Relaxed structures from a DFT study of interstitial F in Ga2O3 (C2/m)

They can include metastable forms and reference structures, such as a clean host or a free molecule. Learned potentials proposed many of the starting structures, and made any amorphous part.

A periodic cell (FGa32O48, charge -1), relaxed in HSE06:
81
Lattice="7.5168 1.5199 -5.6385 -6.1282 7.5993 -0.0024 4.7396 7.5993 5.6432" pbc="T T T"
O 3.447 6.08 -5.273
Ga 5.316 3.021 -4.624
Ga 5.318 6.073 -4.601
O 7.223 3.004 -4.336
O 1.097 7.599 -4.279
Ga 8.156 4.548 -3.999
Ga 2.079 6.079 -4.012
Ga 2.093 9.107 -4
O 4.966 1.5 -3.473
O 4.982 7.593 -3.462
O 5.04 4.546 -3.448
O 2.52 3.033 -2.217
O 8.069 4.555 -2.176
O 2.538 6.092 -2.238
O 8.662 7.578 -2.223
O 2.542 9.137 -2.222
F 4.203 12.162 -2.156
Ga 5.552 4.557 -1.683
Ga -0.684 6.05 -1.675
Ga 5.403 7.668 -1.685
Ga -0.745 9.077 -1.699
Ga 5.392 10.719 -1.699
O 0.319 4.544 -1.386
O 0.284 7.581 -1.408
O 6.398 9.172 -1.375
O 6.346 6.166 -1.297
O 0.222 10.552 -1.296
O 6.501 12.172 -1.328
Ga 2.252 4.567 -1.075
Ga 2.183 7.603 -1.062
Ga 8.308 9.121 -1.066
Ga 2.196 1.51 -1.047
Ga 8.27 6.096 -1.026
Ga 2.144 10.619 -1.019
O 4.117 4.548 -0.435
O -2.034 6.069 -0.387
O 4.067 7.622 -0.387
O -2.071 9.092 -0.419
O 10.21 9.126 -0.395
O 4.059 10.583 -0.315
O 4.057 13.744 -0.324
O 2.061 6.073 0.316
O -4.096 7.572 0.336
O 8.152 7.636 0.342
O 2.046 3.027 0.404
O 2.011 9.106 0.354
O 8.181 10.642 0.369
O 2.031 12.164 0.379
Ga 3.99 6.119 0.963
Ga -2.158 7.555 0.979
Ga 3.913 9.142 1.038
Ga -2.185 10.65 1.039
Ga 3.905 12.16 1.04
Ga 3.929 15.188 1.01
O -0.285 4.575 1.297
O -0.238 7.558 1.307
O 5.886 6.115 1.352
O 5.835 9.133 1.371
O -0.271 10.648 1.372
O 5.822 12.164 1.361
Ga 0.74 6.058 1.629
Ga 6.818 10.65 1.642
Ga 6.84 7.631 1.656
Ga 0.668 9.107 1.654
Ga 0.686 12.175 1.679
O 3.748 4.667 2.095
O -2.355 9.025 2.097
O 3.601 7.616 2.174
O 3.572 10.648 2.22
O 3.573 13.677 2.206
O 1.168 9.103 3.418
O 1.181 12.172 3.436
O 1.144 15.195 3.429
Ga -2.132 12.099 3.93
Ga 4.043 7.573 3.951
Ga 4.063 10.629 3.977
O 5.033 9.1 4.261
O -1.123 13.646 4.264
Ga 0.835 10.636 4.578
Ga 0.784 13.673 4.583
O 2.709 10.634 5.264

A periodic cell (FGa32O48, charge +3), relaxed in DD-RSH-CAM:
81
Lattice="7.5168 1.5199 -5.6385 -6.1282 7.5993 -0.0024 4.7396 7.5993 5.6432" pbc="T T T"
O 3.516 6.14 -5.261
Ga 5.404 5.887 -4.848
Ga 5.318 3 -4.636
O 7.243 3.061 -4.309
O 1.106 7.565 -4.33
Ga 2.006 9.107 -4.272
Ga 2.136 6.078 -3.99
O 5.025 1.51 -3.472
O 5.027 4.565 -3.52
O 4.677 8.052 -3.143
O 4.007 9.125 -2.545
O 2.644 8.921 -2.423
O 2.555 3.043 -2.225
O 2.515 6.076 -2.196
O 8.669 7.61 -2.219
O 2.54 12.143 -2.208
Ga 5.464 4.581 -1.749
Ga -0.624 6.075 -1.701
Ga -0.655 9.137 -1.718
Ga 5.506 10.675 -1.507
O 0.31 4.549 -1.356
O 6.451 6.093 -1.437
O 0.318 7.621 -1.381
Ga 5.529 7.623 -1.418
O 6.473 9.159 -1.362
O 0.335 10.651 -1.449
O 6.448 12.198 -1.379
Ga 2.224 1.546 -1.093
Ga 2.22 4.549 -1.076
Ga 8.376 6.108 -1.062
Ga 8.389 9.133 -1.069
Ga 2.178 7.492 -0.944
Ga 2.149 10.784 -0.898
O 4.126 4.602 -0.44
O 10.248 9.127 -0.385
O -1.979 9.159 -0.377
O 4.065 10.656 -0.38
O 4.109 13.679 -0.393
O -1.974 6.052 -0.339
O 4.074 7.609 -0.316
O -3.994 7.649 0.334
O 8.194 7.609 0.343
O 2.03 9.138 0.269
O 8.201 10.657 0.326
O 2.104 3.045 0.38
O 2.043 6.072 0.388
O 2.059 12.215 0.382
Ga -2.094 7.617 0.776
Ga -2.106 10.807 0.9
Ga 3.979 12.194 1.047
Ga 3.932 15.181 1.011
Ga 3.956 6.132 1.08
Ga 3.951 9.14 1.055
O 5.87 6.133 1.343
O 5.874 9.13 1.341
O -0.238 10.682 1.293
O 5.889 12.166 1.342
O -0.318 4.573 1.383
O -0.321 7.604 1.375
Ga 0.694 9.14 1.61
Ga 6.866 10.647 1.635
Ga 0.724 3.054 1.652
Ga 0.691 6.083 1.665
Ga 6.879 7.628 1.671
Ga 0.702 12.211 1.66
O 3.675 4.598 2.174
O 3.591 7.643 2.197
F -2.273 9.329 2.213
O 3.634 10.657 2.16
O 3.638 13.685 2.194
O 1.132 9.115 3.376
O 1.15 12.168 3.428
O 1.201 15.201 3.442
Ga 4.059 7.618 3.949
Ga 4.116 10.624 3.91
Ga -2.059 12.193 3.963
O 5.071 9.111 4.262
O -1.076 13.712 4.265
Ga 0.831 10.615 4.518
Ga 0.818 13.668 4.548
O 2.727 10.587 5.158

A periodic cell (FGa32O48, charge +2, net moment 1 μB), relaxed in DD-RSH-CAM:
81
Lattice="7.5168 1.5199 -5.6385 -6.1282 7.5993 -0.0024 4.7396 7.5993 5.6432" pbc="T T T"
O 3.478 6.116 -5.289
Ga 5.317 3.047 -4.624
Ga 5.37 6.038 -4.641
O 7.242 3.072 -4.305
O 1.1 7.564 -4.329
Ga 1.978 9.113 -4.32
Ga 8.265 4.563 -3.974
Ga 2.134 6.078 -4
O 5.044 1.527 -3.459
O 5.02 4.556 -3.469
O 5.148 7.58 -3.527
O 3.79 9.199 -2.53
O 2.52 9 -2.393
O 2.567 3.032 -2.206
O 2.528 6.093 -2.207
O 8.671 7.628 -2.214
O 2.522 12.145 -2.181
Ga 5.482 4.585 -1.711
Ga -0.614 6.078 -1.718
Ga 5.44 7.624 -1.701
Ga -0.667 9.127 -1.687
Ga 5.532 10.688 -1.474
O 0.337 4.555 -1.389
O 6.435 6.109 -1.387
O 0.338 7.62 -1.397
O 6.437 9.14 -1.401
O 0.328 10.645 -1.406
O 6.454 12.219 -1.356
Ga 2.234 1.524 -1.073
Ga 2.231 4.548 -1.081
Ga 8.347 6.133 -1.061
Ga 8.358 9.145 -1.062
Ga 2.175 7.49 -0.916
Ga 2.134 10.807 -0.858
O -1.987 6.072 -0.461
O 4.121 4.582 -0.427
O 4.081 7.603 -0.391
O 10.247 9.143 -0.387
O 4.068 10.676 -0.368
O 4.095 13.688 -0.398
O -1.981 9.112 -0.34
O -4.01 7.618 0.324
O 8.193 7.629 0.345
O 2.05 9.158 0.297
O 8.187 10.652 0.348
O 2.121 3.014 0.39
O 2.061 6.065 0.386
O 2.051 12.224 0.409
Ga -2.085 7.482 0.845
Ga -2.112 10.766 0.913
Ga 3.968 6.126 1.042
Ga 3.961 9.149 1.038
Ga 3.923 15.206 1.009
Ga 3.974 12.199 1.066
O -0.233 4.542 1.335
O -0.252 7.621 1.331
O 5.865 9.151 1.33
O -0.244 10.672 1.309
O 5.859 6.126 1.352
O 5.882 12.164 1.354
Ga 6.849 7.637 1.634
Ga 0.713 9.147 1.643
Ga 0.694 6.076 1.667
Ga 6.863 10.65 1.664
Ga 0.682 12.207 1.672
O 3.678 4.59 2.169
O 3.61 7.643 2.168
O 3.64 10.659 2.187
O 3.645 13.702 2.177
F -2.295 9.312 2.276
O 1.13 9.145 3.415
O 1.145 12.169 3.421
O 1.165 15.22 3.409
Ga 4.052 7.629 3.933
Ga 4.081 10.644 3.967
Ga -2.066 12.203 3.961
O 5.059 9.123 4.274
O -1.08 13.723 4.258
Ga 0.84 13.678 4.526
Ga 0.852 10.663 4.585
O 2.723 10.649 5.244

A periodic cell (FGa32O48, charge +1), relaxed in DD-RSH-CAM:
81
Lattice="7.5168 1.5199 -5.6385 -6.1282 7.5993 -0.0024 4.7396 7.5993 5.6432" pbc="T T T"
O 3.458 6.079 -5.316
Ga 5.389 5.996 -4.68
Ga 5.341 3.028 -4.637
O 7.28 3.048 -4.273
O 1.147 7.617 -4.275
Ga 2.102 9.13 -4.1
Ga 2.142 6.1 -3.998
O 5.203 7.5 -3.595
O 5.039 1.523 -3.472
O 5.031 4.531 -3.485
O 4.022 9.247 -2.382
O 2.548 3.048 -2.22
O 2.561 6.126 -2.21
O 8.659 7.623 -2.224
O 2.612 9.18 -2.204
O 2.558 12.167 -2.186
Ga 5.342 7.662 -1.757
Ga 5.491 4.606 -1.727
Ga -0.608 6.101 -1.731
Ga -0.66 9.14 -1.706
Ga 5.339 10.585 -1.57
O 0.342 4.576 -1.399
O 6.404 6.145 -1.409
O 0.357 7.639 -1.413
O 6.417 9.129 -1.413
O 0.327 10.66 -1.414
O 6.354 12.114 -1.403
Ga 2.238 1.531 -1.074
Ga 2.234 4.575 -1.087
Ga 8.317 6.138 -1.054
Ga 8.314 9.135 -1.067
Ga 2.203 7.542 -0.924
Ga 2.163 10.763 -0.907
O -1.998 6.069 -0.504
O 4.124 4.59 -0.446
O -1.987 9.112 -0.399
O 10.237 9.14 -0.383
O 4.097 13.718 -0.395
O 4.076 7.589 -0.341
O 4.046 10.722 -0.26
O 8.183 7.637 0.347
O 8.179 10.651 0.342
O 2.129 3.014 0.37
O 2.052 6.07 0.376
O -3.998 7.613 0.366
O 2.043 9.146 0.354
O 2.033 12.234 0.377
Ga -2.108 7.466 0.858
Ga -2.097 10.77 0.869
Ga 3.961 6.137 1.047
Ga 3.954 15.217 0.988
Ga 3.936 9.161 1.085
Ga 3.969 12.2 1.059
O -0.207 4.512 1.298
O -0.262 7.609 1.306
O 5.851 9.159 1.348
O -0.237 10.675 1.28
O 5.856 6.122 1.357
O 5.883 12.194 1.371
Ga 6.834 7.64 1.63
Ga 6.847 10.665 1.646
Ga 0.776 3.032 1.662
Ga 0.677 6.065 1.657
Ga 0.687 9.139 1.651
Ga 0.687 12.203 1.653
O 3.676 4.584 2.149
F -2.231 9.29 2.111
O 3.622 7.638 2.21
O 3.623 10.678 2.23
O 3.652 13.717 2.164
O 1.118 9.13 3.416
O 1.094 12.135 3.419
O 1.124 15.209 3.415
Ga -2.078 12.156 3.946
Ga 4.074 7.612 3.975
Ga 4.09 10.652 3.987
O 5.063 9.127 4.29
O -1.091 13.68 4.268
Ga 0.826 13.657 4.533
Ga 0.775 10.625 4.579
O 2.72 10.63 5.243

A periodic cell (FGa32O48, net moment 1 μB), relaxed in DD-RSH-CAM:
81
Lattice="7.5168 1.5199 -5.6385 -6.1282 7.5993 -0.0024 4.7396 7.5993 5.6432" pbc="T T T"
O 3.433 6.08 -5.276
Ga 5.303 3.027 -4.634
Ga 5.304 6.079 -4.62
O 7.221 3.006 -4.316
O 1.114 7.61 -4.268
Ga 2.075 6.083 -4.005
Ga 2.105 9.114 -3.979
O 5.004 1.517 -3.465
O 5.043 4.551 -3.467
O 5.008 7.586 -3.462
O 2.502 3.039 -2.218
O 8.279 4.556 -2.231
O 2.515 6.08 -2.228
O 8.625 7.58 -2.192
O 2.515 9.137 -2.19
F 4.085 12.158 -2.19
Ga 5.436 4.56 -1.685
Ga -0.687 6.07 -1.67
Ga 5.434 7.628 -1.687
Ga -0.692 9.111 -1.695
Ga 5.372 10.693 -1.705
O 0.295 4.549 -1.373
O 6.4 6.095 -1.374
O 0.293 7.594 -1.393
O 6.388 9.153 -1.371
O 0.282 10.631 -1.378
O 6.441 12.161 -1.347
Ga 2.21 1.509 -1.06
Ga 2.218 4.564 -1.071
Ga 2.196 7.578 -1.051
Ga 8.3 9.144 -1.051
Ga 8.275 6.166 -0.927
Ga 2.154 10.553 -0.927
O 4.089 4.551 -0.429
O -2.047 6.073 -0.393
O 4.085 7.594 -0.392
O -2.041 9.11 -0.43
O 10.201 9.13 -0.39
O 4.056 10.579 -0.322
O 4.057 13.746 -0.325
O 2.059 6.061 0.344
O 2.038 12.166 0.349
O 2.064 3.027 0.372
O -4.086 7.593 0.355
O 8.154 7.644 0.376
O 2.023 9.084 0.38
O 8.169 10.649 0.37
Ga 3.981 6.11 0.985
Ga -2.157 7.56 0.983
Ga 3.939 9.126 1.047
Ga -2.165 10.636 1.028
Ga 3.926 12.166 1.043
Ga 3.952 15.204 1.031
O -0.29 4.571 1.317
O 5.894 6.107 1.312
O -0.242 7.552 1.318
O -0.247 10.638 1.319
O 5.843 9.133 1.373
O 5.829 12.167 1.36
Ga 0.621 3.027 1.485
Ga 6.814 10.652 1.645
Ga 0.732 6.058 1.651
Ga 6.819 7.626 1.673
Ga 0.659 9.095 1.667
Ga 0.68 12.169 1.665
O 3.782 4.632 2.101
O -2.338 9.043 2.099
O 3.639 7.608 2.184
O 3.596 10.648 2.201
O 3.605 13.683 2.202
O 1.121 9.116 3.43
O 1.124 12.165 3.432
O 1.107 15.188 3.44
Ga -2.145 12.108 3.93
Ga 4.05 7.584 3.972
Ga 4.045 10.633 3.963
O 5.028 9.115 4.273
O -1.136 13.647 4.271
Ga 0.797 10.642 4.584
Ga 0.774 13.669 4.591
O 2.696 10.639 5.253

A periodic cell (FGa32O48, charge -1), relaxed in DD-RSH-CAM:
81
Lattice="7.5168 1.5199 -5.6385 -6.1282 7.5993 -0.0024 4.7396 7.5993 5.6432" pbc="T T T"
O 3.451 6.084 -5.261
Ga 5.32 3.021 -4.631
Ga 5.322 6.075 -4.607
O 7.226 3.006 -4.329
O 1.103 7.598 -4.286
Ga 8.153 4.547 -3.987
Ga 2.074 6.079 -4.01
Ga 2.086 9.108 -3.996
O 5 1.499 -3.479
O 5.063 4.546 -3.458
O 5.017 7.594 -3.465
O 2.481 3.035 -2.211
O 8.125 4.555 -2.169
O 2.5 6.09 -2.233
O 8.625 7.583 -2.216
O 2.505 9.132 -2.215
F 4.256 12.161 -2.152
Ga 5.525 4.559 -1.684
Ga -0.683 6.057 -1.676
Ga 5.411 7.661 -1.685
Ga -0.735 9.083 -1.702
Ga 5.398 10.724 -1.702
O 0.305 4.547 -1.376
O 0.279 7.586 -1.402
O 6.389 9.171 -1.374
O 6.348 6.152 -1.317
O 0.222 10.568 -1.316
O 6.511 12.17 -1.318
Ga 2.236 4.568 -1.067
Ga 2.179 7.6 -1.056
Ga 8.301 9.125 -1.06
Ga 2.191 1.509 -1.042
Ga 8.267 6.093 -1.021
Ga 2.14 10.622 -1.013
O 4.101 4.547 -0.444
O -2.038 6.071 -0.396
O 4.064 7.617 -0.398
O -2.075 9.09 -0.436
O 10.206 9.126 -0.405
O 4.052 10.58 -0.325
O 4.05 13.747 -0.334
O 2.063 6.073 0.331
O -4.093 7.572 0.349
O 2.048 3.026 0.416
O 8.154 7.633 0.351
O 2.015 9.109 0.361
O 8.184 10.639 0.382
O 2.031 12.164 0.394
Ga 3.987 6.12 0.964
Ga -2.156 7.558 0.975
Ga 3.921 9.144 1.028
Ga -2.186 10.648 1.041
Ga 3.906 12.16 1.036
Ga 3.933 15.185 1.002
O -0.282 4.57 1.304
O 5.888 6.114 1.335
O -0.236 7.559 1.302
O 5.841 9.133 1.364
O -0.268 10.646 1.359
O 5.826 12.164 1.358
Ga 0.73 6.058 1.632
Ga 6.812 10.65 1.643
Ga 6.831 7.628 1.656
Ga 0.664 9.106 1.653
Ga 0.675 12.174 1.678
O 3.778 4.665 2.093
O -2.332 9.025 2.093
O 3.636 7.618 2.169
O 3.61 10.648 2.215
O 3.607 13.676 2.202
O 1.136 9.104 3.42
O 1.145 12.174 3.44
O 1.103 15.192 3.432
Ga -2.126 12.091 3.931
Ga 4.047 7.573 3.951
Ga 4.066 10.628 3.977
O 5.026 9.1 4.27
O -1.131 13.644 4.265
Ga 0.835 10.636 4.585
Ga 0.776 13.673 4.592
O 2.705 10.636 5.252
